Relaxed structures: CaGa2S4

In CaGa2S4, a fraction x of the S atoms was replaced by Se. Every composition used one cell of 14 atoms with 8 of these sites, and the atoms and the lattice relaxed.

Ca2Ga4Se3S5 (Pm), relaxed in PBEsol:
{"group": "Pm", "cell": {"a": 5.857, "b": 10.23, "c": 5.979, "beta": 118.28}, "sites": [["Ca", "2c", 0.9932, 0.2511, 0.9919], ["Ga", "1a", 0.2739, 0, 0.7452], ["Ga", "1a", 0.7301, 0, 0.2701], ["Ga", "1b", 0.2686, 0.5, 0.736], ["Ga", "1b", 0.7263, 0.5, 0.2612], ["S", "1a", 0.8546, 0, 0.6953], ["S", "1b", 0.2959, 0.5, 0.1373], ["S", "1b", 0.6987, 0.5, 0.8589], ["S", "2c", 0.502, 0.1703, 0.0056], ["Se", "1a", 0.1641, 0, 0.3061], ["Se", "2c", 0.9987, 0.3196, 0.4975]]}

Ca2Ga4Se5S3 (P1), relaxed in PBEsol:
14
Lattice="3.0807 -5.1529 0.0076 3.0508 5.1352 -0.0019 0.0097 -0.0096 10.354" pbc="T T T"
Se 1.56 2.551 1.82
Ca 3.084 -5.134 2.594
Se 4.562 2.538 3.337
Ga 3.046 -2.454 5.197
Se 4.724 -0.762 5.201
S 1.335 0.815 5.194
Ga 3.013 2.358 5.193
Se 4.56 2.541 7.046
Ca 3.095 -5.128 7.794
S 1.567 2.537 8.585
Ga 3.132 -2.459 10.311
Se 1.442 -0.767 10.333
S 4.791 0.806 10.322
Ga 3.098 2.348 10.299

Ca2Ga4Se7S (Pm), relaxed in PBEsol:
{"group": "Pm", "cell": {"a": 6.028, "b": 10.458, "c": 6.076, "beta": 118.41}, "sites": [["Ca", "2c", 0.9907, 0.2462, 0.9933], ["Ga", "1a", 0.2755, 0, 0.7375], ["Ga", "1a", 0.7406, 0, 0.2664], ["Ga", "1b", 0.2656, 0.5, 0.7339], ["Ga", "1b", 0.7317, 0.5, 0.2616], ["S", "1a", 0.6993, 0, 0.864], ["Se", "1a", 0.3019, 0, 0.1535], ["Se", "1b", 0.1539, 0.5, 0.2985], ["Se", "1b", 0.8423, 0.5, 0.6966], ["Se", "2c", 0.0064, 0.1767, 0.5015], ["Se", "2c", 0.4974, 0.3218, 0.9991]]}

CaGa2Se4 (Cccm), relaxed in PBEsol:
{"group": "Cccm", "cell": {"a": 6.229, "b": 10.46, "c": 10.508}, "sites": [["Ca", "4a", 0, 0, 0.25], ["Ga", "8l", 0.002, 0.2648, 0.5], ["Se", "8k", 0.25, 0.25, 0.3228], ["Se", "8l", 0.2273, 0.0739, 0]]}
